CoCuSn4 (R-3m)

The starting structure is that of PtAl2 (Fm-3m), with Al replaced by Sn and Pt replaced by equal parts of Co and Cu in one ordered arrangement.

How was it computed?
r2SCAN: meta-GGA DFT (our DFT code), gave the structure
HSE06: hybrid DFT (our DFT code), at the r2SCAN geometry
PBEsol: plane-wave DFT (our DFT code), relaxed for itself
SevenNet-l3i5: machine-learned potential, relaxed for itself

Computing times, on virtual CPUs of a shared AMD EPYC server
Method | k-points | One run
r2SCAN (our DFT code) | 10×10×10 | 81 s on 1 CPU
r2SCAN (VASP) | 10×10×10 | not given
PBEsol (our DFT code) | 10×10×10 | 49 s on 1 CPU
r2SCAN+rVV10 (our DFT code) | 10×10×10 | 61 s on 1 CPU
HSE06 (our DFT code) | 10×10×10 | 1.6 min on 16 CPUs
SevenNet-l3i5 | n/a | under 1 s on 1 CPU
PBEsol+DMFT (w2dynamics) | 10×10×10 | not given
One run is the wall time to compute the 6-atom cell from scratch, at fixed geometry with those k-points, plus any analysis of its bands, orbitals and charges, which differs between methods. DMFT's k-points and times are for primitive cells, which can have fewer atoms, and one run covers its bands and all the iterations of its loop.

The properties listed below are for a state with no moment on Co. HSE06 tends to make a metal's bands too wide and its moments too large, so a GGA is often nearer to measurement. The density of states is a broadened average over interpolated bands, and can be 20% or more from the value at the Fermi level itself.

What does the calculation predict?
Property | r2SCAN | HSE06 | PBEsol | SevenNet-l3i5
Formation energy (eV/atom) | 0.060 | n/a | −0.078 | −0.043
Volume per atom (Å³) | 20.57 | n/a | 20.27 | 21.47
Bulk modulus (GPa) | n/a | n/a | 89 | 70
Density of states at E_F (states/eV per atom) | 0.39 | 0.32 | 0.42 | n/a
Shear modulus (GPa) | n/a | n/a | 33 | 17
Debye temperature from elasticity (K) | n/a | n/a | 246 | 180
Highest phonon at Γ (cm⁻¹) | n/a | n/a | 194 | 138

It has no band gap in r2SCAN, and the states at the Fermi level are mainly Sn p and Co d. It has none in HSE06 either. Dynamical mean-field theory (PBEsol+DMFT in w2dynamics; U = 7.3 eV and J = 0.88 eV on Co d) describes the paramagnet at 600 K. Such results depend on U and J. The paramagnet is a Fermi liquid. It has a mass enhancement of 1.2 and no large unscreened d moment.

What is known of its stability?
At 0 K, PBEsol finds no imaginary vibration at the zone centre. In r2SCAN it is unstable against its elements.

Where are the atoms?
The crystal is trigonal (R-3m). Its primitive cell in extended XYZ format, in Å:
6
Lattice="-4.4399 0 0 2.22 -3.8451 0 2.22 1.2817 7.2291" pbc="T T T"
Co 2.22 -1.282 3.615
Cu 0 0 0
Sn -2.22 -1.282 0.982
Sn 0 0 2.786
Sn 0 -2.563 4.443
Sn 2.22 -1.282 6.247